Pb5Sn2Se7 (Immm)

The starting structure is that of PbSe (Fm-3m), with 2/7 of the Pb replaced by Sn in one ordered arrangement.

Structure relaxed by r2SCAN in the program VASP. Also run on that structure: the hybrid HSE06 (VASP). Relaxed separately: PBEsol (VASP) and the machine-learned potential PET-OMAD-S.

Computing times, on virtual CPUs of a shared Intel Xeon server
Method | k-points | One run
r2SCAN (VASP) | 6×6×6 | 3.4 min on 12 CPUs
PBEsol (VASP) | 6×6×6 | 3.5 min on 4 CPUs
HSE06 (VASP) | 3×3×3 | 9.5 min on 16 CPUs
HSE12s (VASP) | 3×3×3 | 12 min on 16 CPUs
PET-OMAD-S | n/a | under 1 s on 1 CPU
One run is the wall time to compute the 14-atom cell from scratch, at fixed geometry with those k-points, plus any analysis of its bands, orbitals and charges, which differs between methods.

Spin-orbit coupling is left out of the properties listed below, though the crystal holds Pb.

Orthorhombic, Immm (No. 71), with a = 4.337 Å, b = 6.138 Å, c = 30.385 Å
Se 2d (0, 1/2, 0), 4j (1/2, 0, 0.0715), 4j (0, 1/2, 0.1395), 4j (1/2, 0, 0.2153)
Sn 4i (0, 0, 0.4297)
Pb 2a (0, 0, 0), 4i (0, 0, 0.1426), 4i (0, 0, 0.2869)

Sn has 6 Se at 3.02 to 3.07 Å; Pb has 6 Se at 3.06 to 3.11 Å.

Property | Method and value
Band gap (eV) | r2SCAN gives 0.19, HSE06 gives 0.31, PBEsol gives 0.00
Formation energy (eV/atom) | r2SCAN gives −0.600, PBEsol gives −0.511, PET-OMAD-S gives −0.504
Volume per atom (Å³) | r2SCAN gives 28.88, PBEsol gives 27.81, PET-OMAD-S gives 27.84

The r2SCAN gap is so narrow that the bands may be crossed or inverted. The tight-binding model GFN1-xTB disagrees on the volume per atom, giving 24.85 Å³.

The measured band gap is 0.08 eV at 4 K (Krizman et al., 2018; on samples of about this composition whose sites are disordered), while HSE06 gives 0.31 eV.

At 0 K, PET-OMAD-S finds it unstable, with imaginary vibration at the zone centre (down to 34i cm⁻¹).